Computed properties of NiPdAuZn3 (I4/mmm)

NiPdAuZn3 was modelled from NiAu2Zn3 (P4/mmm) by replacing 50% of the Au by Pd in an ordered pattern.

r2SCAN: meta-GGA DFT, gave the structure
HSE06: hybrid DFT, relaxed for itself
SevenNet-0: machine-learned potential, relaxed for itself
HISS: hybrid DFT, relaxed for itself

Computing times, on virtual CPUs of a shared AMD EPYC server
Method | k-points | One run
r2SCAN | 7×7×7 | 82 s on 1 CPU
r2SCAN (second run) | 7×7×7 | 93 s on 1 CPU
HISS | 7×7×7 | 81 s on 12 CPUs
HSE06 | 7×7×7 | 46 s on 12 CPUs
SevenNet-0 | n/a | under 1 s on 1 CPU
One run is the wall time to compute the 12-atom cell from scratch, at fixed geometry with those k-points, plus any analysis of its bands, orbitals and charges, which differs between methods.

The cell's proportions changed by 23% as it relaxed. The properties listed below are for a state with no moment on Ni. HSE06 tends to make a metal's bands too wide and its moments too large, so a GGA is often nearer to measurement. HISS tends to make a metal's bands too wide and its moments too large, so a GGA is often nearer to measurement. HISS is a doubly range-separated hybrid on PBE, with exact exchange only at middle range. The density of states is a broadened average over interpolated bands, and can be 20% or more from the value at the Fermi level itself.

{"space_group": "I4/mmm (No. 139)", "abc_angstrom": [3.939, 3.939, 21.19], "angles": [90, 90, 90], "sites": [["Ni", "2a", 0, 0, 0], ["Ni", "2b", 0, 0, 0.5], ["Zn", "4d", 0, 0.5, 0.25], ["Zn", "8g", 0, 0.5, 0.0721], ["Pd", "4e", 0, 0, 0.1601], ["Au", "4e", 0, 0, 0.3375]]}

Property | r2SCAN | HSE06 | SevenNet-0 | HISS
Formation energy (eV/atom) | −0.344 | −0.403 | −0.363 | n/a
Volume per atom (Å³) | 13.70 | 13.95 | 14.25 | 13.81
Bulk modulus (GPa) | 154 | 140 | 132 | n/a
Density of states within 0.4 eV of E_F (states/eV per atom) | 0.32 | 0.25 | n/a | 0.24
Shear modulus (GPa) | 48 | 55 | 19 | n/a
Debye temperature from elasticity (K) | 289 | 310 | 186 | n/a

It has no band gap in r2SCAN. It has none in HISS or HSE06 either.

At 0 K, PBEsol in a DFT program finds no imaginary vibration at the zone centre.